Relaxed structures: CsSrCl3

In CsSrCl3, a fraction x of the Cs atoms was replaced by Rb. Every composition used one cell of 10 atoms with 2 of these sites, and the atoms and the lattice relaxed.

CsSrCl3 (Cmcm), relaxed in PBE (Quantum ESPRESSO):
{"group": "Cmcm", "cell": {"a": 4.392, "b": 14.894, "c": 10.897}, "sites": [["Cl", "4c", 0, 0.4363, 0.75], ["Cl", "8f", 0, 0.1262, 0.549], ["Cs", "4c", 0, 0.2445, 0.25], ["Sr", "4b", 0, 0.5, 0]]}

CsSrCl3 (Cmcm), relaxed in PBE+D3(BJ) (CP2K):
{"group": "Cmcm", "cell": {"a": 4.355, "b": 14.332, "c": 10.959}, "sites": [["Cl", "4c", 0, 0.4428, 0.75], ["Cl", "8f", 0, 0.1314, 0.5456], ["Cs", "4c", 0, 0.2461, 0.25], ["Sr", "4b", 0, 0.5, 0]]}

CsRbSr2Cl6 (Amm2), relaxed in PBE+D3(BJ) (CP2K):
{"group": "Amm2", "cell": {"a": 10.823, "b": 4.326, "c": 14.107}, "sites": [["Cl", "2a", 0, 0, 0.5567], ["Cl", "2b", 0.5, 0, 0.4297], ["Cl", "4c", 0.2078, 0, 0.868], ["Cl", "4c", 0.3074, 0, 0.1349], ["Cs", "2a", 0, 0, 0.2485], ["Rb", "2b", 0.5, 0, 0.7562], ["Sr", "4c", 0.2546, 0, 0.5016]]}

RbSrCl3 (Cmcm), relaxed in PBE+D3(BJ) (CP2K):
{"group": "Cmcm", "cell": {"a": 4.292, "b": 13.939, "c": 10.668}, "sites": [["Cl", "4c", 0, 0.4287, 0.75], ["Cl", "8f", 0, 0.135, 0.5549], ["Rb", "4c", 0, 0.2468, 0.25], ["Sr", "4b", 0, 0.5, 0]]}
